Computed properties of Fe6Mn2Co (R-3)

Fe6Mn2Co was built from Fe2Co (P-3m1) by replacing 66.7% of the Co by Mn in an ordered pattern.

PBEsol: plane-wave DFT (our DFT code), gave the structure
HSE06: hybrid DFT (our DFT code), relaxed for itself
PET-OMat-S: machine-learned potential, relaxed for itself
MS0: meta-GGA DFT (VASP), at the PBEsol geometry

Computing times, on virtual CPUs of a shared AMD EPYC server
Method | k-points | One run
PBEsol (our DFT code) | 7×7×7 | 69 s on 1 CPU
r2SCAN (our DFT code) | 7×7×7 | 60 s on 1 CPU
MS0 (VASP) | 7×7×7 | not given
HSE06 (our DFT code) | 7×7×7 | 55 s on 16 CPUs
PET-OMat-S | n/a | under 1 s on 1 CPU
PBEsol+DMFT (w2dynamics) | 8×8×8 | not given
One run is the wall time to compute the 9-atom cell from scratch, at fixed geometry with those k-points, plus any analysis of its bands, orbitals and charges, which differs between methods. DMFT's k-points and times are for primitive cells, which can have fewer atoms, and one run covers its bands and all the iterations of its loop.

The formation energy's elemental references include antiferromagnetic fcc Mn. HSE06 tends to make a metal's bands too wide and its moments too large, so a GGA is often nearer to measurement. MS0 is the first meta-GGA “made simple”. The density of states is a broadened average over interpolated bands, and can be 20% or more from the value at the Fermi level itself. Bulk Fe6Mn2Co was computed with parallel spins. At its relaxed geometry under PBEsol, one antiparallel start ends about 180 meV per magnetic atom higher, and no other order was tried.

Property | Method and value
Formation energy (eV/atom) | PBEsol gives 0.051, PET-OMat-S gives 0.039
Spin moment per atom (μB) | PBEsol gives 1.87, HSE06 gives 3.11, MS0 gives 1.88
Volume per atom (Å³) | PBEsol gives 10.80, PET-OMat-S gives 11.30
Bulk modulus (GPa) | PBEsol gives 233, PET-OMat-S gives 165
Density of states within 0.4 eV of E_F (states/eV per atom) | PBEsol gives 1.12, HSE06 gives 0.38, MS0 gives 0.65
Shear modulus (GPa) | PBEsol gives 111, PET-OMat-S gives 83
Debye temperature from elasticity (K) | PBEsol gives 540, PET-OMat-S gives 471

It has no band gap in PBEsol, and the states at the Fermi level are mainly Fe d and Mn d. It has none in HSE06 either. Dynamical mean-field theory (PBEsol+DMFT in w2dynamics; U = 7.3 eV and J = 0.88 eV on Co d; U = 6.6 eV and J = 0.82 eV on Fe d; U = 6 eV and J = 0.76 eV on Mn d) describes the paramagnet at 600 K. Such results depend on U and J. The paramagnet is a bad metal, in which d electrons of Fe scatter too strongly to form quasiparticles, so it has no mass enhancement. It has unscreened d moments of up to 1.9 μB.

At 0 K, PBEsol finds no imaginary vibration at the zone centre. In PBEsol it is unstable against its elements.

Trigonal, R-3 (No. 148, hexagonal axes), with a = 6.828 Å, c = 7.221 Å
Fe 18f (0.3352, 0.0015, 0.111)
Co 3a (0, 0, 0)
Mn 6c (0, 0, 0.337)